ScPb2AsO6 (P4/mmm)

This crystal was modelled from LuPb2VO6 (P4/mmm; itself made from PbZrO3 by substitution) by replacing V by As, then replacing Lu by Sc.

How was it computed?
The geometry is from PBEsol (VASP, 520 eV cutoff) under symmetry constraints. Single-point runs followed with r2SCAN (VASP). Values from the machine-learned potential MACE-MPA-0 follow a separate relaxation.

Computing times, on virtual CPUs of a shared server
Method | k-points | One run
PBEsol (VASP) | 7×7×4 | 2 min on 1 CPU
r2SCAN (VASP) | 7×7×4 | 4.3 min on 1 CPU
MACE-MPA-0 | n/a | under 1 s on 1 CPU
One run is the wall time to compute the 10-atom cell from scratch, at fixed geometry with those k-points, plus any analysis of its bands, orbitals and charges, which differs between methods.

A machine-learned potential finds that this structure, once disturbed, distorts and gains at least 105 meV per atom. Spin-orbit coupling is left out of the properties listed below, though the crystal holds Pb.

Where are the atoms?
The crystal is tetragonal, P4/mmm (No. 123), with a = 4.005 Å, c = 7.755 Å. Its sites are O 2g (0, 0, 0.225), 2f (0, 1/2, 0), 2e (0, 1/2, 1/2); As 1a (0, 0, 0); Sc 1b (0, 0, 1/2); Pb 2h (1/2, 1/2, 0.262). Sc has 6 O at 2.00 to 2.13 Å; As has 6 O at 1.75 to 2.00 Å.

What does the calculation predict?
Band gap (eV): PBEsol gives 0.00, r2SCAN gives 0.23
Formation energy (eV/atom): PBEsol gives −1.737, MACE-MPA-0 gives −1.796
Volume per atom (Å³): PBEsol gives 12.44, MACE-MPA-0 gives 13.08
Bulk modulus (GPa): MACE-MPA-0 gives 136

It has no band gap in PBEsol.

What is known of its stability?
At 0 K, MACE-MPA-0 finds it unstable, with imaginary vibration at the zone centre (down to 238i cm⁻¹).